Relaxed structures: Pt4GeSi3

One point defect at a time was put into Pt4GeSi3: Si vacancy (site 2 of 3); Si interstitial; N interstitial. The perfect cell has 32 atoms. Its lattice was held, and the atoms relaxed.

A neutral Si vacancy (site 2 of 3) in Pt4GeSi3 (Pmc21), 32-atom cell, relaxed in PBEsol (VASP):
31
Lattice="-3.6235 0 -5.627 3.6235 0 -5.627 0 -11.9429 0" pbc="T T T"
Pt 0 -0.3 -11.247
Si 0 -4 -10.247
Ge 0 -9.836 -10.147
Pt 0 -5.648 -8.514
Pt 0 -11.605 -8.424
Ge 0 -2.033 -7.43
Si -1.773 -5.046 -6.687
Si 1.773 -5.046 -6.687
Si -1.81 -10.879 -6.629
Si 1.81 -10.879 -6.629
Pt -1.853 -8.521 -5.653
Pt 1.853 -8.521 -5.653
Pt 0 -6.261 -5.672
Pt -1.804 -2.678 -5.58
Pt 1.804 -2.678 -5.58
Pt 0 -0.311 -5.623
Ge 0 -9.839 -4.628
Si 0 -4.051 -4.647
Si -1.815 -0.979 -3.853
Si 1.815 -0.979 -3.853
Si -1.859 -7.032 -3.729
Si 1.859 -7.032 -3.729
Pt 0 -11.658 -2.819
Pt -1.744 -9.295 -2.793
Pt 1.744 -9.295 -2.793
Pt 0 -5.672 -2.844
Pt -1.8 -3.409 -2.84
Pt 1.8 -3.409 -2.84
Si 0 -7.96 -1.787
Ge 0 -2.034 -1.783
Pt 0 -6.25 -0.046

A neutral Si interstitial in Pt4GeSi3 (Pmc21), 32-atom cell, relaxed in PBEsol (VASP):
33
Lattice="-3.6235 0 -5.627 3.6235 0 -5.627 0 -11.9429 0" pbc="T T T"
Pt 0.071 -0.401 -10.895
Si 0.04 -4.061 -10.262
Ge 0.069 -9.859 -10.23
Pt -1.705 -9.146 -8.601
Pt 0.031 -5.626 -8.483
Pt 0.254 -11.602 -8.176
Si 0.049 -7.899 -7.512
Ge -0.038 -2.107 -7.256
Si -2.208 -10.667 -6.865
Si 2.452 -10.609 -6.876
Si 1.846 -4.967 -6.683
Si -1.849 -4.928 -6.704
Si 1.358 -0.366 -5.873
Pt 1.801 -8.46 -5.803
Pt -1.842 -8.364 -5.82
Pt -0.01 -6.2 -5.731
Pt 1.971 -2.707 -5.67
Pt -1.851 -2.746 -5.559
Pt -0.867 -0.12 -5.646
Ge -0.036 -9.805 -4.888
Si 0.043 -3.906 -4.68
Si 1.848 -6.878 -3.948
Si -1.784 -6.844 -3.935
Si -1.767 -1.051 -3.638
Si 2.1 -1.022 -3.546
Pt 0.2 -11.552 -3.123
Pt -1.728 -9.111 -2.985
Pt 1.821 -3.397 -2.972
Pt 0.048 -5.575 -2.941
Pt -1.786 -3.374 -2.831
Si 0.071 -7.827 -1.973
Ge 0.103 -1.908 -1.838
Pt -0.029 -6.273 -0.102

A neutral N interstitial in Pt4GeSi3 (Pmc21), 32-atom cell, relaxed in PBEsol (VASP):
33
Lattice="-3.6235 0 -5.627 3.6235 0 -5.627 0 -11.9429 0" pbc="T T T"
Ge 0.058 -9.897 -10.271
Si 0.17 -4.149 -10.346
Pt -0.131 -5.648 -8.479
Pt 0.037 -11.567 -8.422
Pt -1.808 -9.233 -8.429
Pt 1.758 -9.238 -8.397
Si 0.001 -7.914 -7.424
Ge 0.064 -1.993 -7.405
Si 1.914 -5.013 -6.805
Si -1.948 -10.893 -6.677
Si 1.735 -10.931 -6.606
Si -1.72 -4.967 -6.614
N 2.633 -3.706 -5.905
Pt -1.693 -8.513 -5.702
Pt 1.905 -8.498 -5.668
Pt -3.443 -6.386 -5.695
Pt 0.184 -6.191 -5.68
Pt -1.702 -2.607 -5.643
Pt 3.521 -0.294 -5.647
Pt -0.219 -0.129 -5.608
Pt 1.376 -2.233 -5.251
Ge 0.042 -9.829 -4.606
Si -0.004 -3.956 -4.525
Si 1.781 -6.945 -3.851
Si -1.889 -7.001 -3.84
Si -1.838 -0.965 -3.846
Si 1.736 -0.873 -3.483
Pt -1.964 -3.398 -3.049
Pt -0.134 -5.689 -2.889
Pt -0.09 -11.493 -2.775
Pt 1.73 -3.348 -2.716
Si 0.001 -7.969 -1.858
Ge -0.249 -2.288 -1.526
